Relaxed structures: YNbO4

In YNbO4, a fraction x of the Nb atoms was replaced by Ta. Every composition used one cell of 12 atoms with 2 of these sites, and the atoms and the lattice relaxed.

YNbO4 (P21/c), unstable to distortion according to a learned potential, relaxed in PBEsol (VASP):
{"group": "P2_1/c", "cell": {"a": 5.81, "b": 4.955, "c": 5.764, "beta": 110.51}, "sites": [["Nb", "2a", 0, 0, 0], ["O", "4e", 0.1216, 0.2123, 0.3169], ["O", "4e", 0.3248, 0.6591, 0.6185], ["Y", "2d", 0.5, 0, 0.5]]}

Y2TaNbO8 (P-1), relaxed in PBEsol (VASP):
{"group": "P-1", "cell": {"a": 4.952, "b": 5.762, "c": 5.821, "alpha": 69.56, "beta": 89.95, "gamma": 89.95}, "sites": [["Nb", "1a", 0, 0, 0], ["O", "2i", 0.1589, 0.1184, 0.6762], ["O", "2i", 0.2127, 0.6825, 0.1213], ["O", "2i", 0.2872, 0.1831, 0.1218], ["O", "2i", 0.3404, 0.6191, 0.674], ["Ta", "1e", 0.5, 0.5, 0], ["Y", "1f", 0.5, 0, 0.5], ["Y", "1g", 0, 0.5, 0.5]]}

Y2TaNbO8 (P-1), relaxed in r2SCAN (VASP):
{"group": "P-1", "cell": {"a": 4.965, "b": 5.78, "c": 5.844, "alpha": 69.79, "beta": 89.96, "gamma": 89.96}, "sites": [["Nb", "1a", 0, 0, 0], ["O", "2i", 0.1586, 0.1179, 0.6774], ["O", "2i", 0.2147, 0.6837, 0.1215], ["O", "2i", 0.2856, 0.1847, 0.1217], ["O", "2i", 0.3406, 0.6186, 0.6756], ["Ta", "1e", 0.5, 0.5, 0], ["Y", "1f", 0.5, 0, 0.5], ["Y", "1g", 0, 0.5, 0.5]]}

YTaO4 (P21/c), relaxed in PBEsol (VASP):
{"group": "P2_1/c", "cell": {"a": 5.832, "b": 4.949, "c": 5.76, "beta": 110.36}, "sites": [["O", "4e", 0.1214, 0.2131, 0.3174], ["O", "4e", 0.3251, 0.6595, 0.619], ["Ta", "2a", 0, 0, 0], ["Y", "2d", 0.5, 0, 0.5]]}
